FePt2Ge2 (Cmcm)

The starting structure is that of Pt3Ge2 (Cmcm), with the Pt on one of its sites replaced by Fe.

VASP relaxed the atoms and the lattice in PBE, with PBE PAW potentials (Fe_pv, Ge_d, Pt), a 520 eV cutoff, Gaussian smearing of 0.1 eV and 8×8×4 k-points along the computed cell's own vectors. The spins are collinear and spin–orbit coupling is left out, so no moment has an orbital part. An atom's moment is the part within a sphere round it, so the atoms' moments needn't add up to the cell's. In a test, such moments on V to Ni lay typically 0.2 to 0.4 μB from measured ordered moments. In a test, a search of spin orders like the one below ended with antiparallel spins for three in four known antiferromagnets, and with parallel ones for seven in eight ferromagnets.

Computing times, on virtual CPUs of a shared server
Method | k-points | Work | Runs | Total CPU time
PBE (VASP) | 8×8×4 | 1 cell of 10 atoms, relaxed | 9 | 6 h
A total includes any relaxation, mostly from another method's geometry, and further runs for band edges, spin states, other properties or references, whose cells and meshes can differ.

The PBE formation energy is against the pure elements, each relaxed by the same method, and has no fitted corrections. In a test on known compounds, such values lay typically 0.05 eV per atom from measured enthalpies, and over 0.18 in one case of ten. It doesn't show whether the crystal is stable against other compounds.

The crystal is orthorhombic, Cmcm (No. 63), with a = 3.616 Å, b = 12.377 Å, c = 7.230 Å. These and the sites are of the conventional cell, and the computed one has 10 atoms.

Element | Site | Position | Spin moment in PBE (μB)
Fe | 4c | 0, 0.0292, 3/4 | 2.57
Ge | 4b | 0, 1/2, 0 | −0.06
Ge | 4c | 0, 0.2490, 3/4 | −0.02
Pt | 8f | 0, 0.1533, 0.0542 | 0.04

Property | Method and value
Net spin moment of the 10-atom cell | PBE gives 5.19 μB
Formation energy | PBE gives −0.274 eV/atom
Volume | PBE gives 16.18 Å³ per atom

In PBE the state given has parallel spins, and no gap or one of under 0.1 eV. Its spins started with sizes of 3 μB on Fe. The crystal was first relaxed from a start with parallel spins, and two other patterns of signs were then tried at that geometry. The first state is the one given. The nearest other had antiparallel spins that cancel, and lay 9 meV per atom of Fe above it. So small a difference leaves the true order open. The relaxation kept the symmetry of the atoms and their starting spins. Any distortions of under 0.02 Å were then averaged out.